HfTiPd4 (Pmma)

HfTiPd4 was built from TiPd2 (I4/mmm) by replacing 50% of the Ti by Hf in an ordered pattern, then rearranging the Hf and Ti atoms into a pattern of space group Pmma.

How was it computed?
Quantum ESPRESSO relaxed the cell in PBEsol, with GBRV 1.5 ultrasoft PBEsol pseudopotentials, cutoffs of 45 Ry for the orbitals and 360 Ry for the density, and Gaussian smearing of 0.1 eV. A copy was also relaxed with the machine-learned potential PET-OMat-S and r2SCAN (VASP).

Computing times, on virtual CPUs of a shared AMD EPYC server
Method | k-points | One run
PBEsol (Quantum ESPRESSO) | 5×5×4 | 11 min on 16 CPUs
OFR2 (VASP) | 5×5×4 | not given
r2SCAN (VASP) | 5×5×4 | not given
PET-OMat-S | n/a | under 1 s on 1 CPU
One run is the wall time to compute the 24-atom cell from scratch, at fixed geometry with those k-points, plus any analysis of its bands, orbitals and charges, which differs between methods.

The density of states is a broadened average over interpolated bands, and can be 20% or more from the value at the Fermi level itself. The k-mesh alone can make changes of about 3% in the density of states, so its trend here is hardly resolved.

Where are the atoms?
data_HfTiPd4
_symmetry_space_group_name_H-M 'Pmma'
_symmetry_Int_Tables_number 51
_cell_length_a 7.002
_cell_length_b 8.575
_cell_length_c 6.255
_cell_angle_alpha 90
_cell_angle_beta 90
_cell_angle_gamma 90
loop_
_atom_site_label
_atom_site_fract_x
_atom_site_fract_y
_atom_site_fract_z
Hf1 0.25 0 0.2495
Hf2 0 0.5 0
Ti1 0 0.5 0.5
Ti2 0.25 0 0.749
Pd1 0 0.1598 0.5
Pd2 0.25 0.3406 0.2601
Pd3 0 0.1622 0
Pd4 0.25 0.3384 0.7407

What does the calculation predict?
Formation energy (eV/atom): PBEsol gives −0.730, PET-OMat-S gives −0.726, r2SCAN gives −0.744
Volume per atom (Å³): PBEsol gives 15.65, PET-OMat-S gives 16.37, r2SCAN gives 16.05
Bulk modulus (GPa): PET-OMat-S gives 157
Density of states within 0.4 eV of E_F (states/eV per atom): PBEsol gives 0.58, r2SCAN gives 0.56

It has no band gap in PBEsol, and the states at the Fermi level are mainly Ti d, Pd p and Pd d.

What is known of its stability?
At 0 K, PET-OMat-S finds a vibration that is very soft or unstable.